Relaxed structures: La3Pt8Ni

In La3Pt8Ni, one La atom in 12 (20-fold site) was replaced by Y or Zr. All runs used one cell of 48 atoms, in which the atoms and the lattice relaxed.

La3Pt8Ni (R-3m), relaxed in r2SCAN:
{"group": "R-3m", "cell": {"a": 5.461, "c": 26.309}, "sites": [["La", "3a", 0, 0, 0], ["La", "6c", 0, 0, 0.1404], ["Ni", "3b", 0, 0, 0.5], ["Pt", "6c", 0, 0, 0.3322], ["Pt", "18h", 0.0003, 0.5002, 0.0867]]}

La3Pt8Ni (R-3m), relaxed in PBEsol:
{"group": "R-3m", "cell": {"a": 5.415, "c": 26.079}, "sites": [["La", "3a", 0, 0, 0], ["La", "6c", 0, 0, 0.1404], ["Ni", "3b", 0, 0, 0.5], ["Pt", "6c", 0, 0, 0.3325], ["Pt", "18h", 0, 0.5, 0.0865]]}

Y substituting for La (20-fold site) in La3Pt8Ni (R-3m), 1 in 12, relaxed in r2SCAN:
{"group": "R-3m", "cell": {"a": 10.895, "c": 26.341}, "sites": [["La", "6c", 0, 0, 0.1411], ["La", "9e", 0, 0.5, 0], ["La", "18h", 0.0003, 0.5002, 0.1401], ["Ni", "3b", 0, 0, 0.5], ["Ni", "9d", 0, 0.5, 0.5], ["Pt", "6c", 0, 0, 0.3324], ["Pt", "18h", 0.0086, 0.5043, 0.6678], ["Pt", "18h", 0.0834, 0.1669, 0.5805], ["Pt", "18h", 0.0837, 0.1673, 0.7528], ["Pt", "36i", 0.0001, 0.2493, 0.913], ["Y", "3a", 0, 0, 0]]}

Y substituting for La (20-fold site) in La3Pt8Ni (R-3m), 1 in 12, relaxed in PBEsol:
{"group": "R-3m", "cell": {"a": 10.806, "c": 26.114}, "sites": [["La", "6c", 0, 0, 0.1411], ["La", "9e", 0, 0.5, 0], ["La", "18h", 0.0002, 0.5001, 0.1402], ["Ni", "3b", 0, 0, 0.5], ["Ni", "9d", 0, 0.5, 0.5], ["Pt", "6c", 0, 0, 0.3326], ["Pt", "18h", 0.007, 0.5035, 0.6676], ["Pt", "18h", 0.0835, 0.167, 0.5806], ["Pt", "18h", 0.0836, 0.1671, 0.7526], ["Pt", "36i", 0, 0.2493, 0.0867], ["Y", "3a", 0, 0, 0]]}

Zr substituting for La (20-fold site) in La3Pt8Ni (R-3m), 1 in 12, relaxed in r2SCAN:
{"group": "R-3m", "cell": {"a": 10.869, "c": 26.399}, "sites": [["La", "6c", 0, 0, 0.1413], ["La", "9e", 0, 0.5, 0], ["La", "18h", 0.0005, 0.5003, 0.1397], ["Ni", "3b", 0, 0, 0.5], ["Ni", "9d", 0, 0.5, 0.5], ["Pt", "6c", 0, 0, 0.3326], ["Pt", "18h", 0.0223, 0.5111, 0.6679], ["Pt", "18h", 0.0835, 0.1671, 0.5814], ["Pt", "18h", 0.0839, 0.1677, 0.7518], ["Pt", "36i", 0.0001, 0.2493, 0.9122], ["Zr", "3a", 0, 0, 0]]}

Zr substituting for La (20-fold site) in La3Pt8Ni (R-3m), 1 in 12, relaxed in PBEsol:
{"group": "R-3m", "cell": {"a": 10.779, "c": 26.168}, "sites": [["La", "6c", 0, 0, 0.1414], ["La", "9e", 0, 0.5, 0], ["La", "18h", 0.0004, 0.5002, 0.1398], ["Ni", "3b", 0, 0, 0.5], ["Ni", "9d", 0, 0.5, 0.5], ["Pt", "6c", 0, 0, 0.3328], ["Pt", "18h", 0.0193, 0.5096, 0.6676], ["Pt", "18h", 0.0836, 0.1673, 0.5814], ["Pt", "18h", 0.0839, 0.1677, 0.7517], ["Pt", "36i", 0, 0.249, 0.0875], ["Zr", "3a", 0, 0, 0]]}
